Relaxed structures from a DFT study of Si on O's site in SnO2 (P42/mnm)

They can include metastable forms and reference structures, such as a clean host or a free molecule. Learned potentials proposed many of the starting structures, and made any amorphous part.

A periodic cell (O47SiSn24, charge -2), relaxed in r2SCAN:
72
Lattice="9.5187 0 0 0 9.5187 0 0 0 9.6027" pbc="T T T"
O 6.292 1.442 0.038
Sn 4.756 4.755 0.002
O 3.433 3.281 0.076
Si 0.377 2.112 0.628
O 0.704 3.735 1.423
O 5.738 3.916 1.613
O 3.853 5.709 1.608
O 8.551 5.674 1.575
Sn 7.115 7.111 1.589
Sn 2.421 7.154 1.611
O 5.723 8.564 1.593
O 4.061 0.884 1.667
Sn 2.564 2.184 1.697
Sn 7.037 2.412 1.678
O 0.906 8.506 1.664
O 8.789 1.374 1.835
O 8.036 8.126 3.147
O 6.25 1.413 3.246
O 3.309 3.303 3.233
Sn 9.509 4.733 3.17
Sn 4.737 4.78 3.228
O 1.499 6.119 3.151
O 6.188 6.236 3.213
O 3.347 8.04 3.224
Sn 0.056 9.514 3.215
O 7.952 3.427 3.251
Sn 4.841 9.442 3.269
O 1.548 1.339 3.431
O 8.605 5.716 4.743
O 3.883 0.944 4.804
O 8.553 0.891 4.769
Sn 7.152 2.381 4.831
O 0.924 3.83 4.771
O 5.665 3.803 4.8
O 3.807 5.635 4.838
Sn 2.382 7.097 4.782
Sn 7.154 7.151 4.78
O 0.884 8.482 4.772
Sn 2.41 2.393 4.896
O 5.723 8.6 4.878
Sn 9.503 4.806 6.338
O 6.177 6.187 6.346
Sn 9.512 9.487 6.324
Sn 4.702 0.055 6.434
O 1.412 1.426 6.38
O 6.135 1.519 6.398
O 8.112 3.287 6.408
Sn 4.77 4.684 6.426
O 1.456 6.235 6.367
O 3.338 8.05 6.362
O 8.096 7.984 6.375
O 3.291 3.264 6.521
O 8.408 0.743 7.819
O 0.986 4.15 7.942
O 8.449 5.659 7.937
Sn 7.056 7.13 7.942
O 0.971 8.517 7.867
Sn 7.164 2.312 7.975
O 5.811 3.853 8.048
O 3.871 5.683 7.999
Sn 2.442 7.119 7.958
O 5.692 8.616 7.981
O 3.788 0.912 8.074
Sn 2.17 2.392 8.152
Sn 9.489 4.97 9.508
Sn 0.032 9.315 9.458
O 8.395 3.045 9.589
O 6.174 6.223 9.585
O 1.455 6.312 9.599
O 8.07 7.956 9.562
O 3.308 8.09 9.598
Sn 4.804 9.505 9.596

A periodic cell (O47SiSn24), relaxed in r2SCAN:
72
Lattice="9.5187 0 0 0 9.5187 0 0 0 9.6027" pbc="T T T"
Sn 4.769 0.041 0
Sn 4.793 4.714 -0.001
Sn 0.06 4.949 0.004
O 6.115 6.258 0.001
O 1.414 6.426 0.004
O 8.044 7.883 0.003
O 3.353 8.059 0.002
Sn 0.019 9.133 0.017
O 3.813 0.911 1.593
Sn 2.342 2.425 1.628
O 5.835 3.876 1.589
O 1.054 4.159 1.621
O 3.85 5.63 1.601
O 8.463 5.614 1.583
Sn 2.459 7.122 1.636
Sn 7.055 7.108 1.632
O 5.722 8.658 1.599
O 8.425 0.77 1.725
Sn 7.15 2.305 1.666
O 0.968 8.512 1.714
Sn 4.749 0.032 3.209
O 6.131 1.534 3.245
O 3.344 3.267 3.199
O 8.139 3.267 3.193
Sn 4.777 4.723 3.207
Sn 9.517 4.815 3.213
O 6.146 6.236 3.231
O 1.464 6.256 3.228
O 3.387 8.029 3.219
O 8.086 7.976 3.197
Sn 9.512 9.498 3.231
O 1.399 1.473 3.272
O 8.513 0.847 4.805
O 3.794 0.905 4.8
Sn 2.357 2.388 4.793
Sn 7.18 2.387 4.8
O 0.949 3.897 4.803
O 5.748 3.86 4.801
O 3.817 5.627 4.8
O 8.538 5.664 4.805
Sn 2.409 7.139 4.803
Sn 7.122 7.162 4.804
O 0.939 8.579 4.804
O 5.718 8.648 4.799
O 1.41 1.47 6.315
Sn 4.753 0.027 6.391
O 6.136 1.528 6.357
O 3.348 3.271 6.389
O 8.135 3.275 6.406
Sn 4.776 4.729 6.393
Sn 0.002 4.813 6.396
O 6.146 6.241 6.377
O 1.461 6.258 6.38
O 3.386 8.028 6.388
O 8.081 7.988 6.414
Sn 0.001 9.5 6.379
O 8.461 0.812 7.886
Sn 7.145 2.313 7.933
O 0.962 8.516 7.905
O 3.821 0.911 8.003
Sn 2.36 2.423 7.955
O 5.833 3.881 8.009
O 1.055 4.156 7.991
O 3.847 5.633 8.001
O 8.465 5.613 8.024
Sn 2.454 7.126 7.972
Sn 7.059 7.108 7.977
O 5.726 8.659 8.005
O 6.24 1.549 9.6
Si 0.558 1.918 9.574
O 8.634 2.939 9.601
O 3.439 3.25 9.597

A periodic cell (O47SiSn24, charge +2), relaxed in r2SCAN:
72
Lattice="9.5187 0 0 0 9.5187 0 0 0 9.6027" pbc="T T T"
Sn 4.747 0.029 0.001
O 6.213 1.527 0
Si 9.455 1.507 0.006
O 8.401 3.026 0.003
Sn 4.798 4.726 -0.001
Sn 0.021 4.874 0.001
O 6.145 6.231 -0.001
O 1.294 6.526 -0.001
O 8.017 7.95 0
O 3.267 8.074 0
Sn 0.38 8.629 0.001
O 8.703 1.117 1.534
O 3.771 0.913 1.587
Sn 2.365 2.434 1.593
O 5.758 3.887 1.598
O 0.976 3.971 1.576
O 3.85 5.609 1.582
O 8.53 5.659 1.592
Sn 7.064 7.124 1.618
O 5.67 8.634 1.588
Sn 7.083 2.39 1.66
Sn 2.527 7.089 1.687
O 1.041 8.436 1.899
Sn 0.018 0.027 3.221
Sn 4.747 0.022 3.213
O 1.428 1.508 3.192
O 6.216 1.455 3.216
O 3.332 3.296 3.183
O 8.065 3.334 3.201
Sn 4.78 4.755 3.226
Sn 9.515 4.793 3.213
O 1.54 6.133 3.221
O 6.205 6.237 3.232
O 8.036 8.138 3.151
O 3.424 7.997 3.257
O 3.802 0.934 4.802
O 8.599 0.94 4.803
Sn 2.377 2.417 4.798
Sn 7.17 2.399 4.801
O 0.888 3.825 4.801
O 5.7 3.812 4.801
O 3.841 5.651 4.801
O 8.621 5.765 4.802
Sn 2.376 7.123 4.802
Sn 7.16 7.213 4.801
O 0.94 8.604 4.803
O 5.73 8.668 4.8
O 3.425 7.998 6.346
Sn 0.019 0.03 6.385
Sn 4.751 0.021 6.389
O 1.428 1.515 6.413
O 6.221 1.453 6.388
O 3.336 3.298 6.412
O 8.065 3.333 6.402
Sn 4.784 4.758 6.374
Sn 9.517 4.791 6.39
O 1.541 6.129 6.385
O 6.206 6.238 6.371
O 8.036 8.14 6.452
O 1.04 8.435 7.704
Sn 7.084 2.391 7.945
Sn 2.528 7.089 7.916
O 3.773 0.913 8.015
Sn 2.378 2.439 8.002
O 5.76 3.889 8.003
O 0.974 3.959 8.03
O 3.852 5.609 8.019
O 8.533 5.658 8.011
Sn 7.066 7.125 7.985
O 5.67 8.633 8.015
O 8.71 1.126 8.073
O 3.364 3.277 9.601

A periodic cell (O47SiSn24, charge +4), relaxed in r2SCAN:
72
Lattice="9.5187 0 0 0 9.5187 0 0 0 9.6027" pbc="T T T"
O 6.266 1.404 0.001
Si 0.093 2.376 0.006
O 3.345 3.301 0
Sn 4.796 4.769 0.001
Sn 9.441 5.106 0.002
O 6.29 6.153 0.001
O 1.48 6.311 0.003
O 8.047 7.961 0.005
O 3.298 8.076 0.003
Sn 0.063 9.175 0.006
Sn 4.778 9.478 0.003
O 8.896 1.221 1.278
O 0.72 3.569 1.292
O 3.867 0.892 1.595
Sn 7.037 2.35 1.639
Sn 2.49 2.359 1.601
O 5.686 3.823 1.603
O 3.902 5.685 1.599
Sn 2.483 7.122 1.633
Sn 7.065 7.12 1.647
O 5.66 8.564 1.604
O 8.583 5.715 1.674
O 1 8.596 1.651
O 1.485 6.096 3.139
O 8.069 8.172 3.14
Sn 0.085 0.008 3.233
O 6.277 1.35 3.204
O 1.489 1.47 3.185
O 8.073 3.252 3.173
O 3.27 3.357 3.174
Sn 9.482 4.722 3.223
Sn 4.794 4.763 3.221
O 3.284 8.041 3.249
Sn 4.75 9.473 3.227
O 6.257 6.205 3.254
O 3.87 0.955 4.804
O 8.67 0.95 4.803
Sn 7.153 2.34 4.8
Sn 2.413 2.4 4.798
O 0.892 3.79 4.8
O 5.681 3.769 4.803
O 3.844 5.654 4.8
O 8.629 5.72 4.804
Sn 2.345 7.038 4.806
Sn 7.207 7.207 4.803
O 0.923 8.526 4.811
O 5.696 8.575 4.804
Sn 0.079 0.025 6.384
O 6.282 1.348 6.4
O 1.489 1.484 6.422
O 8.071 3.251 6.43
O 3.276 3.362 6.418
Sn 9.484 4.719 6.381
Sn 4.794 4.77 6.381
O 6.259 6.208 6.356
O 3.288 8.039 6.361
Sn 4.75 9.472 6.381
O 1.487 6.09 6.47
O 8.069 8.172 6.468
O 8.585 5.714 7.931
O 3.869 0.898 8.012
Sn 7.037 2.35 7.967
Sn 2.5 2.375 7.993
O 5.684 3.823 7.998
O 3.899 5.682 8.007
Sn 2.481 7.123 7.976
Sn 7.069 7.124 7.964
O 0.996 8.596 7.959
O 5.659 8.565 8.004
O 8.899 1.211 8.313
O 0.727 3.56 8.317
O 8.128 3.287 9.6

A periodic cell (O47SiSn24, charge +3, atomic moments summing to 0.8 μB), relaxed in r2SCAN:
72
Lattice="9.5187 0 0 0 9.5187 0 0 0 9.6027" pbc="T T T"
Si 9.449 1.639 0.006
O 8.37 3.058 0.002
O 8.713 1.068 1.458
O 3.765 0.909 1.585
Sn 2.394 2.437 1.624
O 0.961 3.93 1.56
O 5.74 3.869 1.594
O 3.828 5.587 1.576
O 8.536 5.673 1.585
Sn 7.041 7.114 1.619
O 5.662 8.63 1.589
Sn 7.062 2.365 1.656
Sn 2.538 7.1 1.68
O 1.103 8.553 1.827
O 8.061 8.127 3.132
Sn 0.023 0.03 3.216
Sn 4.743 0.011 3.215
O 6.219 1.438 3.22
O 1.413 1.527 3.185
O 3.342 3.299 3.196
O 8.08 3.296 3.177
Sn 4.786 4.759 3.225
Sn 9.505 4.787 3.205
O 1.49 6.179 3.191
O 6.201 6.24 3.236
O 3.414 7.993 3.258
O 3.792 0.926 4.8
O 8.601 0.934 4.799
Sn 2.372 2.417 4.793
Sn 7.173 2.396 4.799
O 0.902 3.849 4.796
O 5.72 3.824 4.797
O 3.822 5.639 4.797
O 8.602 5.741 4.8
Sn 2.364 7.109 4.799
Sn 7.173 7.219 4.798
O 0.947 8.612 4.801
O 5.735 8.661 4.797
O 3.416 7.991 6.339
Sn 0.024 0.035 6.383
Sn 4.746 0.01 6.381
O 6.225 1.435 6.38
O 1.412 1.536 6.411
O 3.349 3.304 6.385
O 8.083 3.294 6.42
Sn 4.792 4.763 6.368
Sn 9.509 4.782 6.393
O 1.494 6.173 6.409
O 6.204 6.243 6.361
O 8.062 8.13 6.465
O 1.103 8.552 7.769
Sn 7.066 2.365 7.944
Sn 2.54 7.1 7.919
O 3.767 0.911 8.01
Sn 2.41 2.447 7.956
O 0.958 3.916 8.042
O 5.743 3.869 8.001
O 3.83 5.585 8.018
O 8.54 5.67 8.011
Sn 7.045 7.115 7.977
O 5.662 8.63 8.009
O 8.723 1.074 8.147
Sn 4.741 0.023 9.6
O 6.201 1.517 9.6
O 3.322 3.246 9.595
Sn 4.787 4.711 9.599
Sn 0.018 4.884 9.601
O 6.144 6.217 9.598
O 1.275 6.545 9.599
O 7.979 7.984 9.6
O 3.293 8.051 9.6
Sn 0.334 8.574 9.599

A periodic cell (O47SiSn24, charge +6), relaxed in r2SCAN:
72
Lattice="9.5187 0 0 0 9.5187 0 0 0 9.6027" pbc="T T T"
Sn 4.946 4.918 0
Sn 9.489 5.146 0.001
O 6.395 6.229 0
O 1.502 6.366 0.002
O 8.058 8.038 0.002
O 3.322 8.127 0.002
Sn 0.105 9.199 0.004
Sn 4.821 9.51 0
O 8.951 1.278 1.26
O 0.832 3.57 1.279
O 5.608 3.77 1.547
O 3.849 5.616 1.545
O 3.956 1.031 1.571
Sn 7.077 2.369 1.633
Sn 2.503 7.16 1.632
O 5.667 8.592 1.603
O 8.633 5.751 1.67
Sn 7.128 7.192 1.656
O 1 8.62 1.666
Sn 2.436 2.278 1.772
O 1.532 6.122 3.144
O 6.333 1.376 3.203
O 8.081 3.317 3.15
O 3.253 3.401 3.189
Sn 4.805 4.775 3.213
Sn 9.508 4.778 3.233
O 6.263 6.207 3.202
O 3.327 8.084 3.227
O 8.054 8.184 3.171
Sn 4.802 9.512 3.229
O 1.482 1.421 3.266
Sn 0.069 9.491 3.261
O 3.908 1.003 4.801
O 8.687 0.973 4.802
Sn 2.422 2.427 4.8
Sn 7.193 2.384 4.799
O 0.892 3.803 4.801
O 5.684 3.781 4.801
O 3.88 5.677 4.8
O 8.63 5.753 4.801
Sn 2.401 7.081 4.803
Sn 7.169 7.182 4.803
O 0.932 8.506 4.813
O 5.702 8.579 4.801
O 1.487 1.424 6.337
O 6.332 1.375 6.395
O 8.079 3.319 6.449
O 3.256 3.402 6.41
Sn 4.804 4.778 6.389
Sn 9.506 4.78 6.368
O 6.266 6.206 6.403
O 3.331 8.079 6.379
O 8.053 8.185 6.435
Sn 0.059 9.508 6.361
Sn 4.803 9.51 6.373
O 1.534 6.12 6.461
Sn 2.443 2.281 7.827
O 8.636 5.753 7.934
Sn 7.13 7.194 7.949
O 1 8.62 7.944
O 3.96 1.031 8.03
Sn 7.072 2.369 7.964
Sn 2.502 7.161 7.974
O 5.667 8.591 8.001
O 5.604 3.769 8.055
O 3.849 5.617 8.059
O 8.949 1.271 8.322
O 0.834 3.566 8.325
O 6.341 1.411 9.601
O 1.623 1.551 9.599
Si 0.08 2.426 9.596
O 8.163 3.374 9.596

A periodic cell (O47SiSn24, charge +5, atomic moments summing to 0.7 μB), relaxed in r2SCAN:
72
Lattice="9.5187 0 0 0 9.5187 0 0 0 9.6027" pbc="T T T"
O 6.305 1.409 0
Sn 4.903 4.879 0.001
Sn 9.475 5.126 0
O 6.38 6.201 0.001
O 1.507 6.333 0.001
O 8.072 8.032 0.001
O 3.3 8.12 0
Sn 0.125 9.206 0
Sn 4.81 9.493 0.001
O 8.893 1.257 1.281
O 0.775 3.571 1.274
O 3.956 0.982 1.585
Sn 7.052 2.352 1.637
O 5.607 3.771 1.565
O 3.87 5.648 1.562
Sn 2.49 7.15 1.632
O 5.67 8.572 1.602
Sn 2.544 2.395 1.661
O 8.636 5.754 1.673
Sn 7.139 7.19 1.653
O 0.976 8.58 1.67
O 8.059 3.316 3.149
O 1.528 6.103 3.149
Sn 0.103 0.039 3.235
O 6.324 1.364 3.217
O 1.536 1.48 3.172
O 3.283 3.415 3.221
Sn 4.815 4.795 3.223
Sn 9.504 4.752 3.228
O 6.291 6.213 3.212
O 3.314 8.071 3.227
O 8.078 8.213 3.168
Sn 4.79 9.495 3.228
O 3.899 0.978 4.802
O 8.729 1.018 4.801
Sn 2.42 2.406 4.801
Sn 7.189 2.384 4.801
O 0.88 3.78 4.8
O 5.704 3.799 4.802
O 3.901 5.717 4.802
O 8.648 5.75 4.802
Sn 2.382 7.08 4.802
Sn 7.205 7.204 4.802
O 0.957 8.559 4.804
O 5.703 8.57 4.801
Sn 0.098 0.042 6.372
O 6.323 1.364 6.384
O 1.536 1.48 6.429
O 3.28 3.418 6.383
Sn 4.813 4.795 6.381
Sn 9.505 4.751 6.374
O 6.29 6.213 6.392
O 3.317 8.068 6.377
O 8.076 8.213 6.436
Sn 4.79 9.494 6.375
O 8.062 3.313 6.452
O 1.528 6.102 6.454
Sn 2.543 2.392 7.94
O 8.636 5.753 7.93
O 0.975 8.579 7.934
O 3.956 0.981 8.018
Sn 7.05 2.353 7.964
O 5.609 3.773 8.038
O 3.867 5.644 8.044
Sn 2.489 7.149 7.971
Sn 7.139 7.19 7.952
O 5.67 8.572 8.002
O 8.892 1.253 8.313
O 0.778 3.57 8.326
O 1.523 1.47 9.601
Si 0.052 2.407 9.602
O 8.125 3.352 9.6

A periodic cell (O47SiSn24, charge +6), relaxed in r2SCAN:
72
Lattice="9.5187 0 0 0 9.5187 0 0 0 9.6027" pbc="T T T"
Si 9.482 2.22 0.679
O 0.779 3.497 1.363
O 8.656 1.075 1.514
O 5.589 3.79 1.549
O 8.572 5.626 1.531
O 3.905 0.885 1.567
O 3.792 5.572 1.567
Sn 2.478 7.066 1.616
Sn 7.088 7.145 1.575
O 5.671 8.599 1.557
Sn 6.831 2.259 1.675
Sn 2.695 2.433 1.702
O 1.081 8.599 1.731
O 1.467 1.511 3.074
O 8 3.241 3.096
O 1.441 6.064 3.093
O 8.083 8.093 3.11
Sn 0.019 0.02 3.159
Sn 4.825 4.783 3.225
Sn 9.386 4.759 3.209
O 6.249 6.208 3.165
O 3.35 7.935 3.191
Sn 4.721 9.414 3.219
O 6.164 1.355 3.284
O 3.346 3.368 3.29
O 0.979 8.534 4.648
O 8.637 0.922 4.73
O 0.829 3.776 4.737
Sn 2.35 7.015 4.733
O 3.754 0.887 4.768
Sn 7.165 2.344 4.804
Sn 2.33 2.368 4.79
O 5.748 3.816 4.811
O 3.836 5.646 4.77
O 8.539 5.674 4.808
Sn 7.14 7.179 4.769
O 5.687 8.588 4.796
Sn 0.096 9.412 6.185
Sn 4.739 4.756 6.344
O 6.175 6.227 6.334
O 3.298 8.018 6.288
O 6.246 1.362 6.398
O 1.319 1.499 6.409
O 3.282 3.291 6.363
Sn 9.506 4.712 6.363
O 1.425 6.175 6.364
O 8.053 8.15 6.416
Sn 4.7 9.498 6.355
O 8.143 3.13 6.482
O 1.02 8.617 7.763
Sn 2.376 2.395 7.933
Sn 6.931 2.428 7.937
O 8.478 5.658 7.901
Sn 2.487 7.098 7.865
Sn 7.032 7.125 7.923
O 3.766 0.904 7.995
O 5.655 3.901 7.998
O 3.79 5.608 7.985
O 5.607 8.563 7.959
O 0.937 3.897 8.051
O 1.04 1.34 9.424
O 6.261 1.393 9.533
O 8.256 3.064 9.543
Sn 9.482 4.989 9.473
O 1.243 6.559 9.541
O 8.025 8.094 9.526
Sn 4.729 9.45 9.548
O 3.256 3.243 9.576
Sn 4.734 4.789 9.574
O 6.209 6.213 9.58
O 3.2 8.073 9.557
Sn 0.349 8.745 9.562

A periodic cell (O47SiSn24, charge +6), relaxed in r2SCAN:
72
Lattice="9.5187 0 0 0 9.5187 0 0 0 9.6027" pbc="T T T"
O 6.208 6.214 0.015
O 8.01 7.97 0.007
O 8.379 3.063 0.442
O 1.005 3.671 1.506
O 1.038 8.668 1.538
O 3.87 0.904 1.562
O 8.711 0.954 1.596
Sn 6.767 2.265 1.557
O 5.524 3.781 1.59
O 3.768 5.545 1.596
O 8.612 5.649 1.61
Sn 2.446 7.105 1.577
Sn 7.093 7.11 1.615
O 5.741 8.652 1.594
Sn 2.847 2.586 1.667
Si 9.417 2.464 1.905
O 1.215 1.684 2.834
O 8.342 3.133 3.017
O 6.222 1.411 3.24
Sn 4.818 4.849 3.247
O 6.25 6.243 3.218
O 1.465 6.284 3.19
O 3.347 7.99 3.175
O 8.133 7.973 3.181
Sn 0.09 9.316 3.235
Sn 4.746 9.441 3.214
O 3.396 3.353 3.349
Sn 9.473 5.016 3.314
O 3.719 0.883 4.725
O 8.684 0.888 4.733
O 0.904 3.864 4.735
O 5.872 3.851 4.735
Sn 7.19 2.292 4.822
Sn 2.343 2.408 4.784
O 3.898 5.662 4.837
Sn 2.461 7.097 4.83
Sn 7.138 7.204 4.846
O 1.068 8.625 4.826
O 5.702 8.634 4.808
O 8.51 5.673 4.901
O 3.427 3.295 6.285
Sn 0.059 0.006 6.401
Sn 4.709 0.008 6.382
O 6.21 1.422 6.393
O 1.438 1.533 6.37
O 8.154 3.189 6.403
Sn 0.013 4.714 6.426
Sn 4.902 4.71 6.376
O 1.441 6.185 6.402
O 6.217 6.237 6.391
O 3.343 8.025 6.409
O 8.119 8.086 6.446
Sn 2.502 2.488 7.83
O 3.831 5.565 7.944
O 3.732 0.889 8.031
Sn 7.186 2.293 7.959
O 8.517 5.58 8.007
Sn 2.435 7.077 7.969
Sn 7.099 7.108 7.972
O 1.06 8.648 7.999
O 5.694 8.603 7.955
O 8.756 0.969 8.103
O 0.92 3.751 8.064
O 5.816 3.816 8.053
O 6.216 1.382 9.498
O 3.307 3.262 9.5
Sn 9.475 9.249 9.545
Sn 4.757 9.412 9.549
Sn 0.002 4.835 9.571
Sn 4.777 4.816 9.55
O 1.437 6.241 9.597
O 3.376 7.95 9.584

A periodic cell (O47SiSn24, charge +5, atomic moments summing to 0.7 μB), relaxed in r2SCAN:
72
Lattice="9.5187 0 0 0 9.5187 0 0 0 9.6027" pbc="T T T"
O 6.259 6.206 0.019
O 3.295 8.014 0.035
O 6.214 1.352 0.096
Sn 9.44 4.801 0.056
Sn 4.772 4.865 0.083
Sn 4.76 9.416 0.061
Sn 9.504 9.391 0.059
O 3.265 3.417 0.154
O 8.697 0.996 1.549
O 3.755 0.912 1.576
Sn 7.156 2.387 1.631
O 0.843 3.75 1.562
O 5.7 3.822 1.609
O 8.57 5.689 1.641
Sn 2.364 7.08 1.628
Sn 7.131 7.162 1.641
O 0.976 8.614 1.622
Sn 2.401 2.425 1.71
O 3.845 5.686 1.668
O 5.663 8.575 1.653
Sn 4.701 0.012 3.213
Sn 9.516 0.029 3.203
O 6.202 1.415 3.19
O 3.319 3.343 3.248
Sn 4.825 4.737 3.228
Sn 9.51 4.723 3.202
O 1.462 6.152 3.229
O 6.213 6.221 3.205
O 3.302 8.06 3.186
O 8.054 8.126 3.212
O 1.419 1.507 3.263
O 8.095 3.231 3.259
O 8.511 5.718 4.718
O 1.01 8.568 4.717
Sn 7.101 2.276 4.783
Sn 2.385 2.437 4.793
O 3.888 5.681 4.803
Sn 2.467 7.115 4.768
Sn 7.071 7.176 4.77
O 5.668 8.63 4.81
O 3.782 0.942 4.869
O 8.637 0.889 4.912
O 5.769 3.822 4.873
O 0.87 3.861 4.914
O 3.294 3.382 6.342
Sn 9.465 5.079 6.304
Sn 0.07 9.203 6.316
O 6.239 1.44 6.449
Sn 4.786 4.825 6.391
O 6.258 6.193 6.421
O 1.457 6.328 6.418
O 8.064 7.972 6.427
O 3.291 8.064 6.419
Sn 4.752 9.47 6.404
O 1.27 1.561 6.489
O 8.307 3.18 6.547
Si 0.052 2.371 7.236
O 3.85 0.872 8.047
O 8.768 1.149 7.997
O 0.87 3.55 8.031
O 5.428 3.727 8.043
O 3.814 5.641 8.021
O 8.598 5.657 8.005
Sn 2.434 7.135 8.037
Sn 7.089 7.127 8.025
O 5.681 8.595 8.013
O 0.969 8.66 8.036
Sn 6.854 2.353 8.123
Sn 2.854 2.56 8.055
O 7.991 3.312 9.543
O 1.433 6.171 9.579
O 8.032 8.07 9.586

A periodic cell (O47SiSn24, charge +3, atomic moments summing to 0.8 μB), relaxed in r2SCAN:
72
Lattice="9.5187 0 0 0 9.5187 0 0 0 9.6027" pbc="T T T"
O 7.959 3.374 0.006
Sn 3.348 2.598 1.475
O 5.344 3.615 1.538
O 3.962 0.756 1.564
O 8.925 1.239 1.561
Sn 7.054 2.414 1.57
O 0.687 3.719 1.63
O 3.863 5.669 1.555
O 8.636 5.737 1.578
Sn 2.38 7.113 1.577
Sn 7.177 7.134 1.565
O 5.695 8.482 1.577
O 0.912 8.612 1.598
Si 0.894 2.092 1.684
O 6.261 1.371 3.136
O 1.268 1.505 3.203
O 7.957 3.36 3.153
Sn 9.426 4.83 3.237
Sn 4.778 4.866 3.225
O 1.449 6.181 3.165
O 6.294 6.168 3.156
O 3.293 8.023 3.177
O 8.003 8.08 3.175
Sn 4.813 9.396 3.203
O 3.294 3.429 3.276
Sn 9.507 9.362 3.274
O 3.812 0.933 4.702
O 5.669 3.81 4.747
O 8.569 0.898 4.756
Sn 2.37 2.407 4.777
Sn 7.11 2.352 4.773
O 0.872 3.813 4.752
O 3.879 5.728 4.809
O 8.59 5.73 4.825
Sn 2.381 7.099 4.794
Sn 7.113 7.133 4.81
O 0.934 8.547 4.82
O 5.664 8.562 4.821
O 1.45 1.438 6.33
Sn 4.691 0.027 6.372
Sn 9.497 0.018 6.37
O 6.175 1.445 6.382
O 3.284 3.315 6.366
O 8.049 3.276 6.364
Sn 4.789 4.725 6.364
Sn 9.507 4.722 6.382
O 1.482 6.133 6.382
O 6.249 6.174 6.382
O 3.261 8.095 6.368
O 8.058 8.096 6.367
Sn 2.35 2.373 7.913
O 8.613 5.718 7.95
O 3.907 5.768 7.906
Sn 7.164 7.154 7.938
O 0.945 8.556 7.916
O 5.674 8.556 7.92
O 8.646 0.97 7.991
Sn 7.125 2.368 7.973
O 0.829 3.743 8.034
O 5.704 3.838 7.975
Sn 2.386 7.103 7.952
O 3.799 0.913 8.06
O 3.314 3.489 9.327
Sn 4.806 4.904 9.481
Sn 0.06 9.426 9.494
Sn 4.835 9.375 9.547
O 6.271 1.369 9.596
Sn 9.447 4.814 9.551
O 1.462 6.167 9.586
O 6.315 6.198 9.57
O 3.286 8.026 9.574
O 8.053 8.12 9.576

A periodic cell (O47SiSn24, charge +2), relaxed in r2SCAN:
72
Lattice="9.5187 0 0 0 9.5187 0 0 0 9.6027" pbc="T T T"
O 3.37 3.361 0.032
Sn 4.773 4.83 0.023
Sn 9.492 4.954 0.041
O 1.495 6.232 0.007
O 6.239 6.225 0.021
O 8.069 8.002 0.018
O 3.293 8.072 0.001
Sn 0.001 9.381 0.158
O 3.789 0.907 1.533
O 0.886 3.782 1.51
Sn 7.104 2.301 1.625
Sn 2.49 2.486 1.632
O 5.758 3.84 1.566
O 3.873 5.688 1.636
O 8.543 5.654 1.639
Sn 2.432 7.127 1.631
Sn 7.115 7.157 1.649
O 5.673 8.602 1.615
O 0.961 8.54 1.699
O 8.429 0.797 1.766
O 1.473 1.486 3.13
O 6.116 1.484 3.211
O 3.33 3.338 3.238
O 8.062 3.278 3.169
Sn 0.003 4.707 3.207
Sn 4.821 4.749 3.213
O 1.478 6.125 3.175
O 6.23 6.208 3.221
O 3.297 8.041 3.227
O 8.097 8.029 3.222
Sn 4.712 9.514 3.198
Sn 0.009 0.008 3.251
O 3.82 0.896 4.797
O 8.621 0.937 4.826
Sn 2.382 2.36 4.8
Sn 7.138 2.367 4.766
O 0.885 3.781 4.825
O 5.674 3.823 4.815
O 3.84 5.681 4.789
O 8.611 5.691 4.779
Sn 2.349 7.064 4.796
Sn 7.169 7.146 4.809
O 0.925 8.529 4.787
O 5.689 8.556 4.755
O 1.523 1.383 6.342
O 6.183 1.389 6.309
Sn 4.774 9.415 6.343
O 3.299 3.315 6.418
O 7.908 3.403 6.374
Sn 4.741 4.798 6.385
Sn 9.438 4.752 6.375
O 1.451 6.126 6.443
O 6.238 6.206 6.395
O 3.276 8.031 6.377
O 8.068 8.097 6.432
Sn 0.065 9.476 6.367
O 8.678 1.292 7.724
Sn 6.904 2.37 7.882
O 4.013 0.88 7.968
Sn 2.581 2.272 8.009
O 5.642 3.881 8.019
O 3.848 5.717 8.007
O 8.576 5.689 8.011
Sn 7.127 7.127 7.997
Sn 2.388 7.151 7.99
O 0.903 8.579 8.006
O 5.706 8.552 7.988
O 0.661 3.659 8.081
Si 0.125 2.156 8.823
O 8.309 3.056 9.529
O 6.258 1.425 9.563
Sn 4.8 9.456 9.594

A periodic cell (O47SiSn24, charge +2), relaxed in r2SCAN:
72
Lattice="9.5187 0 0 0 9.5187 0 0 0 9.6027" pbc="T T T"
Sn 3.302 2.604 1.495
O 5.356 3.615 1.549
Sn 7.205 7.176 1.531
O 3.986 0.773 1.552
O 8.976 1.285 1.585
Sn 7.074 2.415 1.566
O 3.856 5.665 1.559
O 8.638 5.761 1.57
Sn 2.379 7.122 1.57
O 5.689 8.48 1.566
O 0.938 8.634 1.589
O 0.656 3.756 1.657
Si 0.937 2.143 1.789
O 6.269 1.371 3.125
O 6.301 6.167 3.129
O 7.938 3.387 3.159
Sn 4.789 4.86 3.228
Sn 9.415 4.856 3.24
O 1.45 6.19 3.162
O 3.306 8.02 3.172
O 8 8.076 3.173
Sn 4.809 9.411 3.192
Sn 9.504 9.368 3.242
O 1.233 1.525 3.306
O 3.321 3.428 3.32
O 3.818 0.932 4.704
O 8.528 0.87 4.73
Sn 2.383 2.423 4.829
Sn 7.11 2.354 4.766
O 0.875 3.835 4.751
O 5.665 3.811 4.768
O 3.885 5.726 4.814
O 8.586 5.735 4.835
Sn 2.387 7.099 4.786
Sn 7.083 7.108 4.803
O 0.918 8.523 4.788
O 5.656 8.555 4.803
O 1.422 1.407 6.307
O 8.033 8.081 6.333
Sn 9.472 9.513 6.329
Sn 4.7 0.022 6.365
O 6.164 1.456 6.364
O 8.05 3.278 6.353
Sn 4.75 4.698 6.386
Sn 9.517 4.716 6.388
O 1.505 6.109 6.365
O 6.232 6.163 6.392
O 3.264 8.089 6.36
O 3.244 3.271 6.463
O 0.886 8.467 7.846
O 8.582 0.933 7.921
O 8.618 5.729 7.949
O 3.913 5.777 7.925
Sn 2.378 7.094 7.943
Sn 7.187 7.172 7.942
O 5.69 8.549 7.918
O 3.843 0.89 8.035
Sn 2.218 2.221 8.039
Sn 7.125 2.36 7.961
O 0.815 3.764 8.035
O 5.728 3.848 7.979
O 3.346 3.446 9.318
Sn 0.202 0.027 9.421
Sn 4.806 4.887 9.491
Sn 4.837 9.384 9.536
O 6.286 1.37 9.597
O 7.961 3.374 9.6
Sn 9.448 4.814 9.553
O 1.473 6.156 9.587
O 6.321 6.206 9.569
O 3.27 8.042 9.562
O 8.121 8.178 9.566
